Computed properties of NaInGeS4 (P63)

NaInGeS4 was modelled from KInSiS4 (P63; itself made from KAlSiO4 by substitution) by replacing Si by Ge, then replacing K by Na.

How was it computed?
GPAW relaxed the cell in PBE, with GPAW's PBE PAW data sets, plane waves to 550 eV, Gaussian smearing of 0.02 eV. A copy was also relaxed with the machine-learned potential PET-MAD-S 1.6+D3(BJ).

Computing times, on virtual CPUs of a shared server
Method | k-points | One run
PBE (GPAW) | 5×5×2 | 2.9 min on 2 CPUs
PET-MAD-S 1.6+D3(BJ) | n/a | under 1 s on 1 CPU
One run is the wall time to compute the 14-atom cell from scratch, at fixed geometry with those k-points, plus any analysis of its bands, orbitals and charges, which differs between methods.

A machine-learned potential finds that this structure, once disturbed, distorts and gains at least 126 meV per atom. The formation energy's elemental references include the S8 molecule.

Where are the atoms?
The crystal is hexagonal, P63 (No. 173), with a = 6.429 Å, c = 11.931 Å. Its sites are Ge 2b (1/3, 2/3, 0.4236); S 6c (0.0326, 0.3123, 0.4857), 2b (1/3, 2/3, 0.2391); Na 2a (0, 0, 0.2946); In 2b (1/3, 2/3, 0.0262). Na has 3 S at 2.98 Å; In has 4 S at 2.47 to 2.54 Å; Ge has 4 S at 2.20 to 2.25 Å.

What is known of its stability?
At 0 K, PET-MAD-S 1.6+D3(BJ) finds it unstable, with imaginary vibration at the zone centre (down to 143i cm⁻¹).

What does the calculation predict?
Property | Method and value
Band gap (eV) | PBE gives 1.06
Formation energy (eV/atom) | PBE gives −0.520, PET-MAD-S 1.6+D3(BJ) gives −0.704
Volume per atom (Å³) | PBE gives 30.51, PET-MAD-S 1.6+D3(BJ) gives 28.80
Harmonic-mean electron mass (m_e) | PBE gives 0.201

In PBE the gap is indirect; the valence edge is mainly S p; the conduction edge is mainly S p, S s and In s.